Relaxed structures: Nb5Si3

In Nb5Si3, one Si atom in 12 was replaced by As or Sb. All runs used one cell of 32 atoms, in which the atoms and the lattice relaxed.

Nb5Si3 (P63/mcm), relaxed in r2SCAN:
{"group": "P6_3/mcm", "cell": {"a": 7.555, "c": 5.253}, "sites": [["Nb", "4d", "1/3", "2/3", 0], ["Nb", "6g", 0, 0.2507, 0.75], ["Si", "6g", 0, 0.3929, 0.25]]}

Nb5Si3 (P63/mcm), relaxed in r2SCAN+SOC:
{"group": "P6_3/mcm", "cell": {"a": 7.553, "c": 5.256}, "sites": [["Nb", "4d", "1/3", "2/3", 0], ["Nb", "6g", 0, 0.251, 0.75], ["Si", "6g", 0, 0.3929, 0.25]]}

Nb5Si3 (P63/mcm), relaxed in HISS:
{"group": "P6_3/mcm", "cell": {"a": 7.511, "c": 5.21}, "sites": [["Nb", "4d", "1/3", "2/3", 0], ["Nb", "6g", 0, 0.2505, 0.25], ["Si", "6g", 0, 0.3929, 0.75]]}

Nb5Si3 (P63/mcm), relaxed in HSE06:
{"group": "P6_3/mcm", "cell": {"a": 7.529, "c": 5.228}, "sites": [["Nb", "4d", "1/3", "2/3", 0], ["Nb", "6g", 0, 0.2507, 0.75], ["Si", "6g", 0, 0.3927, 0.25]]}

As substituting for Si in Nb5Si3 (P63/mcm), 1 in 12, relaxed in r2SCAN:
{"group": "Amm2", "cell": {"a": 10.54, "b": 13.144, "c": 7.518}, "sites": [["As", "2b", 0.5, 0, 0.6193], ["Nb", "2a", 0, 0, 0.2335], ["Nb", "2b", 0.5, 0, 0.2572], ["Nb", "4c", 0.2322, 0, 0.7596], ["Nb", "4d", 0, 0.1262, 0.8655], ["Nb", "4e", 0.5, 0.1272, 0.8844], ["Nb", "8f", 0.125, 0.1676, 0.497], ["Nb", "8f", 0.2575, 0.1252, 0.1243], ["Nb", "8f", 0.3742, 0.1653, 0.5018], ["Si", "2a", 0, 0, 0.5943], ["Si", "4c", 0.2443, 0, 0.3924], ["Si", "4d", 0, 0.1953, 0.1913], ["Si", "4e", 0.5, 0.1986, 0.2024], ["Si", "8f", 0.2511, 0.197, 0.8031]]}

As substituting for Si in Nb5Si3 (P63/mcm), 1 in 12, relaxed in PBEsol:
{"group": "Amm2", "cell": {"a": 10.474, "b": 13.041, "c": 7.485}, "sites": [["As", "2b", 0.5, 0, 0.6156], ["Nb", "2a", 0, 0, 0.2384], ["Nb", "2b", 0.5, 0, 0.2541], ["Nb", "4c", 0.2364, 0, 0.7567], ["Nb", "4d", 0, 0.1255, 0.8686], ["Nb", "4e", 0.5, 0.1261, 0.8827], ["Nb", "8f", 0.1249, 0.1674, 0.498], ["Nb", "8f", 0.2558, 0.1249, 0.1241], ["Nb", "8f", 0.3742, 0.1658, 0.5012], ["Si", "2a", 0, 0, 0.598], ["Si", "4c", 0.245, 0, 0.3924], ["Si", "4d", 0, 0.1958, 0.1931], ["Si", "4e", 0.5, 0.1983, 0.2009], ["Si", "8f", 0.2506, 0.197, 0.803]]}

As substituting for Si in Nb5Si3 (P63/mcm), 1 in 12, relaxed in r2SCAN+SOC:
{"group": "Amm2", "cell": {"a": 10.542, "b": 13.142, "c": 7.518}, "sites": [["As", "2b", 0.5, 0, 0.6191], ["Nb", "2a", 0, 0, 0.2331], ["Nb", "2b", 0.5, 0, 0.2569], ["Nb", "4c", 0.2323, 0, 0.759], ["Nb", "4d", 0, 0.1261, 0.8656], ["Nb", "4e", 0.5, 0.1269, 0.8848], ["Nb", "8f", 0.1249, 0.1676, 0.4969], ["Nb", "8f", 0.2577, 0.1254, 0.1245], ["Nb", "8f", 0.3742, 0.1653, 0.5019], ["Si", "2a", 0, 0, 0.5944], ["Si", "4c", 0.2444, 0, 0.3922], ["Si", "4d", 0, 0.1954, 0.1913], ["Si", "4e", 0.5, 0.1986, 0.2025], ["Si", "8f", 0.251, 0.1969, 0.8032]]}

As substituting for Si in Nb5Si3 (P63/mcm), 1 in 12, relaxed in HISS:
{"group": "Amm2", "cell": {"a": 10.469, "b": 13.093, "c": 7.446}, "sites": [["As", "2b", 0.5, 0, 0.6203], ["Nb", "2a", 0, 0, 0.2202], ["Nb", "2b", 0.5, 0, 0.2586], ["Nb", "4c", 0.2284, 0, 0.7642], ["Nb", "4d", 0, 0.1259, 0.8633], ["Nb", "4e", 0.5, 0.1264, 0.8872], ["Nb", "8f", 0.1251, 0.1675, 0.4957], ["Nb", "8f", 0.2592, 0.1254, 0.1247], ["Nb", "8f", 0.3743, 0.1647, 0.5028], ["Si", "2a", 0, 0, 0.5897], ["Si", "4c", 0.2451, 0, 0.3931], ["Si", "4d", 0, 0.1957, 0.1898], ["Si", "4e", 0.5, 0.1993, 0.2046], ["Si", "8f", 0.2516, 0.197, 0.8035]]}

As substituting for Si in Nb5Si3 (P63/mcm), 1 in 12, relaxed in HSE06:
{"group": "Amm2", "cell": {"a": 10.501, "b": 13.126, "c": 7.464}, "sites": [["As", "2b", 0.5, 0, 0.6193], ["Nb", "2a", 0, 0, 0.2206], ["Nb", "2b", 0.5, 0, 0.2567], ["Nb", "4c", 0.2287, 0, 0.7638], ["Nb", "4d", 0, 0.1259, 0.864], ["Nb", "4e", 0.5, 0.1259, 0.887], ["Nb", "8f", 0.1251, 0.1674, 0.4959], ["Nb", "8f", 0.2591, 0.1257, 0.1251], ["Nb", "8f", 0.3742, 0.1648, 0.5027], ["Si", "2a", 0, 0, 0.5904], ["Si", "4c", 0.2454, 0, 0.3928], ["Si", "4d", 0, 0.1957, 0.1901], ["Si", "4e", 0.5, 0.1994, 0.2044], ["Si", "8f", 0.2513, 0.1969, 0.8036]]}

Sb substituting for Si in Nb5Si3 (P63/mcm), 1 in 12, relaxed in r2SCAN:
{"group": "Amm2", "cell": {"a": 10.566, "b": 13.276, "c": 7.53}, "sites": [["Nb", "2a", 0, 0, 0.2221], ["Nb", "2b", 0.5, 0, 0.2351], ["Nb", "4c", 0.228, 0, 0.7614], ["Nb", "4d", 0, 0.1255, 0.8652], ["Nb", "4e", 0.5, 0.1281, 0.8952], ["Nb", "8f", 0.1246, 0.1673, 0.4957], ["Nb", "8f", 0.2572, 0.1275, 0.1283], ["Nb", "8f", 0.3719, 0.1694, 0.5003], ["Sb", "2b", 0.5, 0, 0.6146], ["Si", "2a", 0, 0, 0.5904], ["Si", "4c", 0.2468, 0, 0.3928], ["Si", "4d", 0, 0.1961, 0.1906], ["Si", "4e", 0.5, 0.2008, 0.2072], ["Si", "8f", 0.2495, 0.1952, 0.8039]]}

Sb substituting for Si in Nb5Si3 (P63/mcm), 1 in 12, relaxed in PBEsol:
{"group": "Amm2", "cell": {"a": 10.502, "b": 13.171, "c": 7.498}, "sites": [["Nb", "2a", 0, 0, 0.2287], ["Nb", "2b", 0.5, 0, 0.2348], ["Nb", "4c", 0.2307, 0, 0.7597], ["Nb", "4d", 0, 0.1252, 0.867], ["Nb", "4e", 0.5, 0.128, 0.8934], ["Nb", "8f", 0.1245, 0.1672, 0.4965], ["Nb", "8f", 0.2561, 0.1268, 0.1274], ["Nb", "8f", 0.372, 0.1698, 0.4999], ["Sb", "2b", 0.5, 0, 0.6127], ["Si", "2a", 0, 0, 0.5933], ["Si", "4c", 0.2468, 0, 0.3929], ["Si", "4d", 0, 0.1962, 0.1919], ["Si", "4e", 0.5, 0.2001, 0.2058], ["Si", "8f", 0.2489, 0.1954, 0.8035]]}

Sb substituting for Si in Nb5Si3 (P63/mcm), 1 in 12, relaxed in r2SCAN+SOC:
{"group": "Amm2", "cell": {"a": 10.567, "b": 13.273, "c": 7.532}, "sites": [["Nb", "2a", 0, 0, 0.2222], ["Nb", "2b", 0.5, 0, 0.2366], ["Nb", "4c", 0.2281, 0, 0.7614], ["Nb", "4d", 0, 0.1255, 0.8653], ["Nb", "4e", 0.5, 0.1284, 0.8949], ["Nb", "8f", 0.1246, 0.1672, 0.4957], ["Nb", "8f", 0.2572, 0.1274, 0.1281], ["Nb", "8f", 0.3719, 0.1694, 0.5004], ["Sb", "2b", 0.5, 0, 0.615], ["Si", "2a", 0, 0, 0.5905], ["Si", "4c", 0.2469, 0, 0.3926], ["Si", "4d", 0, 0.1961, 0.1906], ["Si", "4e", 0.5, 0.2006, 0.2071], ["Si", "8f", 0.2494, 0.1952, 0.8038]]}

Sb substituting for Si in Nb5Si3 (P63/mcm), 1 in 12, relaxed in HISS:
{"group": "Amm2", "cell": {"a": 10.491, "b": 13.213, "c": 7.465}, "sites": [["Nb", "2a", 0, 0, 0.2116], ["Nb", "2b", 0.5, 0, 0.2344], ["Nb", "4c", 0.2261, 0, 0.7647], ["Nb", "4d", 0, 0.1249, 0.8644], ["Nb", "4e", 0.5, 0.127, 0.8977], ["Nb", "8f", 0.1248, 0.1671, 0.4949], ["Nb", "8f", 0.2581, 0.1276, 0.1288], ["Nb", "8f", 0.3721, 0.1688, 0.5007], ["Sb", "2b", 0.5, 0, 0.6151], ["Si", "2a", 0, 0, 0.5876], ["Si", "4c", 0.2479, 0, 0.3932], ["Si", "4d", 0, 0.1967, 0.1898], ["Si", "4e", 0.5, 0.2017, 0.2087], ["Si", "8f", 0.2498, 0.1953, 0.8042]]}

Sb substituting for Si in Nb5Si3 (P63/mcm), 1 in 12, relaxed in HSE06:
{"group": "Amm2", "cell": {"a": 10.526, "b": 13.244, "c": 7.486}, "sites": [["Nb", "2a", 0, 0, 0.2126], ["Nb", "2b", 0.5, 0, 0.2334], ["Nb", "4c", 0.2258, 0, 0.7647], ["Nb", "4d", 0, 0.1251, 0.8646], ["Nb", "4e", 0.5, 0.1267, 0.898], ["Nb", "8f", 0.1247, 0.1671, 0.4949], ["Nb", "8f", 0.2583, 0.1276, 0.1286], ["Nb", "8f", 0.3719, 0.169, 0.5008], ["Sb", "2b", 0.5, 0, 0.6149], ["Si", "2a", 0, 0, 0.5881], ["Si", "4c", 0.2478, 0, 0.3928], ["Si", "4d", 0, 0.1966, 0.1898], ["Si", "4e", 0.5, 0.2018, 0.2088], ["Si", "8f", 0.2497, 0.1952, 0.8041]]}
